Monoclinic Pb3SSe2 from first principles

The starting structure is a calculated one from the Alexandria database (agm003414362).

Method
PBEsol: plane-wave DFT (our DFT code), gave the structure
HSE06: hybrid DFT (VASP), at the PBEsol geometry

Computing times, on virtual CPUs of a shared AMD EPYC server
Method | k-points | One run
PBEsol (our DFT code) | 4×4×4 | 68 s on 1 CPU
r2SCAN (our DFT code) | 4×4×4 | 1.8 min on 1 CPU
TASK (GPAW) | 4×4×4 | not given
r2SCANh (VASP) | 3×3×2 | not given
HSE06 (VASP) | 2×2×2 | not given
One run is the wall time to compute the 12-atom cell from scratch, at fixed geometry with those k-points, plus any analysis of its bands, orbitals and charges, which differs between methods. Semilocal runs correct the energies, forces and stresses of HSE06 (VASP) for a coarse k-mesh, and a single run's time leaves them out.

Spin-orbit coupling is left out of the properties listed below, though the crystal holds Pb. The formation energy's elemental references include the S8 molecule. For the thermal conductivity, force constants were fitted to randomly displaced supercells, with k-meshes of their own, for the phonons' Boltzmann equation with three-phonon, four-phonon and isotope scattering. The crystal is perfect, ordered and at its 0 K volume, and conduction and scattering by electrons are left out. With PBEsol, half of about 90 measured crystals came within a fifth and nine in ten within a factor of 1.7, not counting the softest and most anharmonic, for which no value is given. Heat that tunnels between modes is added, by Wigner's formula. Where vibrations are sensitive to thermal motion, as here, PBEsol has typically come out a sixth too low. A random alloy can conduct several times less than an ordered one, and tens of times less if its masses differ widely. The HSE06 k-mesh is coarse, which can put its gap about 0.1 eV off.

Structure
Monoclinic, C2/c (No. 15), with a = 7.392 Å, b = 12.817 Å, c = 7.394 Å, β = 109.5°
S 4e (0, 0.0859, 1/4)
Se 4e (0, 0.7464, 1/4), 4e (0, 0.4175, 1/4)
Pb 4d (1/4, 3/4, 0), 8f (0.240, 0.0803, 0.000)

Stability
The polar vibrations of monochalcogenides of Ge, Sn or Pb are sensitive to the pseudopotential, the basis and, with a narrow gap or none, the k-mesh. Under one functional, two programs can differ on them by tens of cm⁻¹, and even on whether the cell is stable, so a difference between methods needn't come from the functional. At 0 K, PBEsol finds no imaginary vibration at the zone centre.

Properties
Property | PBEsol | HSE06
Band gap (eV) | 0.18 | 0.72
Formation energy (eV/atom) | −0.542 | n/a
Volume per atom (Å³) | 27.51 | n/a
Mean lattice thermal conductivity at 300 K (W/(m K)) | 1.29 | n/a

The PBEsol gap is so narrow that the bands may be crossed or inverted. TASK in the program GPAW disagrees on the band gap, giving 1.23 eV. r2SCAN in our DFT code disagrees on the formation energy, giving −0.680 eV/atom.